Relaxed structures: Mg14AlSn

One point defect at a time was put into Mg14AlSn: Mg vacancy (next to 2 Al and 10 Mg); Mg vacancy (next to 1 Al, 10 Mg and 1 Sn). The perfect cell has 48 atoms. Its lattice was held, and the atoms relaxed.

Mg14AlSn (P312), relaxed in r2SCAN:
{"group": "P312", "cell": {"a": 6.362, "c": 10.067}, "sites": [["Al", "1c", "1/3", "2/3", 0], ["Mg", "2g", 0, 0, 0.2496], ["Mg", "3j", 0.3316, 0.1658, 0], ["Mg", "3k", 0.3324, 0.1662, 0.5], ["Mg", "6l", 0.0017, 0.5008, 0.2459], ["Sn", "1d", "1/3", "2/3", 0.5]]}

Mg14AlSn (P312), relaxed in PBEsol:
{"group": "P312", "cell": {"a": 6.356, "c": 10.056}, "sites": [["Al", "1c", "1/3", "2/3", 0], ["Mg", "2g", 0, 0, 0.2498], ["Mg", "3j", 0.3314, 0.1657, 0], ["Mg", "3k", 0.3323, 0.1661, 0.5], ["Mg", "6l", 0.0017, 0.5007, 0.2458], ["Sn", "1d", "1/3", "2/3", 0.5]]}

A neutral Mg vacancy (next to 2 Al and 10 Mg) in Mg14AlSn (P312), 48-atom cell, relaxed in r2SCAN:
{"group": "C2", "cell": {"a": 19.086, "b": 11.019, "c": 11.908, "beta": 122.29}, "sites": [["Al", "2a", 0, 0.3364, 0], ["Al", "4c", 0.1707, 0.8346, 0.9996], ["Mg", "2b", 0, 0.3324, 0.5], ["Mg", "4c", 0.0009, 0.4169, 0.7549], ["Mg", "4c", 0.0038, 0.9119, 0.7642], ["Mg", "4c", 0.0818, 0.1664, 0.2452], ["Mg", "4c", 0.0825, 0.0825, 0.498], ["Mg", "4c", 0.0828, 0.6666, 0.248], ["Mg", "4c", 0.0828, 0.5908, 0.0003], ["Mg", "4c", 0.0834, 0.5834, 0.4996], ["Mg", "4c", 0.0834, 0.1662, 0.7505], ["Mg", "4c", 0.0837, 0.085, 0.9998], ["Mg", "4c", 0.0847, 0.6677, 0.7538], ["Mg", "4c", 0.1606, 0.9122, 0.2351], ["Mg", "4c", 0.165, 0.4169, 0.2463], ["Mg", "4c", 0.1652, 0.8327, 0.4948], ["Mg", "4c", 0.1664, 0.3338, 0.0005], ["Mg", "4c", 0.1674, 0.9164, 0.7519], ["Mg", "4c", 0.168, 0.4167, 0.7532], ["Mg", "4c", 0.2489, 0.6673, 0.2469], ["Mg", "4c", 0.2493, 0.0843, 0.9996], ["Mg", "4c", 0.2498, 0.1665, 0.2503], ["Mg", "4c", 0.2499, 0.5814, 0.5017], ["Sn", "2b", 0, 0.8342, 0.5], ["Sn", "4c", 0.1678, 0.3321, 0.5016]]}

A neutral Mg vacancy (next to 2 Al and 10 Mg) in Mg14AlSn (P312), 48-atom cell, relaxed in PBEsol:
{"group": "C2", "cell": {"a": 19.069, "b": 11.009, "c": 11.896, "beta": 122.3}, "sites": [["Al", "2a", 0, 0.3366, 0], ["Al", "4c", 0.1709, 0.8344, 0.9995], ["Mg", "2b", 0, 0.3322, 0.5], ["Mg", "4c", 0.0009, 0.4171, 0.7552], ["Mg", "4c", 0.004, 0.9112, 0.7656], ["Mg", "4c", 0.0818, 0.1665, 0.2452], ["Mg", "4c", 0.0823, 0.0822, 0.4975], ["Mg", "4c", 0.0827, 0.5928, 0.0002], ["Mg", "4c", 0.0828, 0.6667, 0.248], ["Mg", "4c", 0.0833, 0.166, 0.7503], ["Mg", "4c", 0.0835, 0.5835, 0.4994], ["Mg", "4c", 0.0836, 0.0849, 0.9998], ["Mg", "4c", 0.0848, 0.6678, 0.7536], ["Mg", "4c", 0.1598, 0.9114, 0.2336], ["Mg", "4c", 0.1648, 0.4171, 0.2462], ["Mg", "4c", 0.1652, 0.8326, 0.4946], ["Mg", "4c", 0.166, 0.3339, 0.0004], ["Mg", "4c", 0.1672, 0.9163, 0.7518], ["Mg", "4c", 0.1682, 0.4166, 0.7533], ["Mg", "4c", 0.2492, 0.0844, 0.9997], ["Mg", "4c", 0.2492, 0.6673, 0.2472], ["Mg", "4c", 0.2498, 0.1664, 0.2506], ["Mg", "4c", 0.2499, 0.0813, 0.4979], ["Sn", "2b", 0, 0.8341, 0.5], ["Sn", "4c", 0.168, 0.3321, 0.5018]]}

A neutral Mg vacancy (next to 1 Al, 10 Mg and 1 Sn) in Mg14AlSn (P312), 48-atom cell, relaxed in r2SCAN:
47
Lattice="9.5428 5.5095 0 9.5428 -5.5095 0 -6.3619 0 -10.0667" pbc="T T T"
Mg -1.591 0.913 -10.053
Mg 1.586 0.913 -10.065
Al 0.01 3.676 -10.06
Mg 4.734 -4.528 -9.995
Mg 6.279 -1.836 -9.987
Mg 1.693 -2.761 -7.6
Mg 7.953 -2.751 -7.586
Mg 3.239 -0.085 -7.598
Mg -3.185 -0.004 -7.589
Mg 0.024 -0.013 -7.553
Mg 9.556 -0.005 -7.589
Mg 12.726 -0.026 -7.553
Mg 1.604 2.738 -7.59
Mg 4.783 2.746 -7.592
Mg 7.97 2.755 -7.594
Mg 6.384 0.012 -7.548
Mg 4.754 -4.548 -5.092
Mg 6.316 -1.842 -5.089
Mg 0.007 -1.836 -5.038
Sn 3.183 -1.825 -5.013
Sn 9.555 -1.838 -5.033
Mg 12.731 -1.827 -5.025
Mg -1.592 0.921 -5.046
Mg 1.592 0.915 -5.032
Mg 4.767 0.914 -5.027
Mg 7.948 0.908 -5.029
Mg 11.145 0.919 -5.038
Sn 6.362 3.661 -5.031
Mg 4.759 -2.752 -2.486
Mg 7.941 -2.739 -2.503
Mg 11.12 -2.747 -2.459
Mg -0.006 0.012 -2.507
Mg 3.159 -0.005 -2.452
Mg 6.351 0.002 -2.514
Mg 9.541 0.002 -2.486
Mg 12.726 -0.004 -2.511
Mg 15.899 -0.005 -2.495
Mg 7.942 2.763 -2.474
Mg 11.14 2.759 -2.482
Mg 4.767 2.767 -2.44
Al 9.511 -1.827 -0.062
Mg 7.955 -4.589 -0.008
Mg 6.363 -1.832 -0.003
Mg 11.139 0.915 -0.003
Mg 14.302 0.899 -0.004
Mg 9.557 3.692 -0.005
Al 12.726 3.666 -0.004

A neutral Mg vacancy (next to 1 Al, 10 Mg and 1 Sn) in Mg14AlSn (P312), 48-atom cell, relaxed in PBEsol:
47
Lattice="9.5345 5.5047 0 9.5345 -5.5047 0 -6.3563 0 -10.0556" pbc="T T T"
Mg 1.586 0.911 -10.053
Mg 4.725 -4.513 -9.974
Mg 6.262 -1.838 -9.967
Mg -1.589 0.912 -10.041
Al 0.007 3.67 -10.045
Mg 1.711 -2.762 -7.595
Mg 7.943 -2.75 -7.58
Mg 3.248 -0.1 -7.593
Mg -3.183 -0.001 -7.581
Mg 9.548 -0.008 -7.582
Mg 1.603 2.736 -7.582
Mg 4.781 2.744 -7.584
Mg 7.962 2.753 -7.585
Mg 0.027 -0.015 -7.544
Mg 6.376 0.008 -7.537
Mg 12.717 -0.022 -7.543
Mg 4.749 -4.537 -5.094
Mg 6.306 -1.841 -5.089
Mg 0.008 -1.834 -5.034
Sn 3.18 -1.822 -5.01
Sn 9.545 -1.838 -5.029
Mg 12.721 -1.824 -5.017
Mg -1.589 0.919 -5.041
Mg 1.592 0.914 -5.026
Mg 4.763 0.917 -5.017
Mg 7.939 0.905 -5.022
Mg 11.134 0.916 -5.032
Sn 6.355 3.663 -5.028
Mg 4.753 -2.748 -2.482
Mg 7.933 -2.738 -2.502
Mg 11.11 -2.745 -2.456
Mg -0.004 0.013 -2.505
Mg 6.343 0 -2.514
Mg 9.533 0 -2.482
Mg 12.714 -0.004 -2.51
Mg 15.884 -0.005 -2.496
Mg 7.932 2.763 -2.469
Mg 11.133 2.758 -2.481
Mg 3.155 -0.004 -2.444
Mg 4.762 2.767 -2.432
Al 9.501 -1.824 -0.064
Mg 7.947 -4.59 -0.012
Mg 6.359 -1.831 -0.003
Mg 11.131 0.917 -0.006
Mg 14.288 0.894 -0.005
Mg 9.551 3.692 -0.005
Al 12.715 3.664 -0.003
